Relaxed structures: Hf2TiCN2

Biaxial strain was applied to Hf2TiCN2 in the (001) plane. Positive strain is tensile. The atoms and the rest of the lattice relaxed, so that the only stress is the imposed one.

Hf2TiCN2 (I4mm), -1% biaxial strain in the (001) plane, relaxed in PBEsol (VASP):
{"group": "I4mm", "cell": {"a": 3.122, "c": 13.38}, "sites": [["C", "2a", 0, 0, 0.8361], ["Hf", "2a", 0, 0, 0.3386], ["Hf", "2a", 0, 0, 0.6653], ["N", "2a", 0, 0, 0.1621], ["N", "2a", 0, 0, 0.5015], ["Ti", "2a", 0, 0, 0.9964]]}

Hf2TiCN2 (I4mm), -0.5% biaxial strain in the (001) plane, relaxed in PBEsol (VASP):
{"group": "I4mm", "cell": {"a": 3.138, "c": 13.353}, "sites": [["C", "2a", 0, 0, 0.8362], ["Hf", "2a", 0, 0, 0.3385], ["Hf", "2a", 0, 0, 0.6652], ["N", "2a", 0, 0, 0.1621], ["N", "2a", 0, 0, 0.5014], ["Ti", "2a", 0, 0, 0.9966]]}

Hf2TiCN2 (I4mm), +0.5% biaxial strain in the (001) plane, relaxed in PBEsol (VASP):
{"group": "I4mm", "cell": {"a": 3.169, "c": 13.301}, "sites": [["C", "2a", 0, 0, 0.8365], ["Hf", "2a", 0, 0, 0.3383], ["Hf", "2a", 0, 0, 0.6649], ["N", "2a", 0, 0, 0.1621], ["N", "2a", 0, 0, 0.5013], ["Ti", "2a", 0, 0, 0.9969]]}

Hf2TiCN2 (I4mm), +1% biaxial strain in the (001) plane, relaxed in PBEsol (VASP):
{"group": "I4mm", "cell": {"a": 3.185, "c": 13.275}, "sites": [["C", "2a", 0, 0, 0.8366], ["Hf", "2a", 0, 0, 0.3382], ["Hf", "2a", 0, 0, 0.6648], ["N", "2a", 0, 0, 0.1621], ["N", "2a", 0, 0, 0.5012], ["Ti", "2a", 0, 0, 0.9971]]}

Hf2TiCN2 (I4mm), +1% biaxial strain in the (001) plane, other dimensions held, relaxed in PBEsol (VASP):
{"group": "I4mm", "cell": {"a": 3.185, "c": 13.327}, "sites": [["C", "2a", 0, 0, 0.8365], ["Hf", "2a", 0, 0, 0.3383], ["Hf", "2a", 0, 0, 0.6648], ["N", "2a", 0, 0, 0.1621], ["N", "2a", 0, 0, 0.5013], ["Ti", "2a", 0, 0, 0.9969]]}
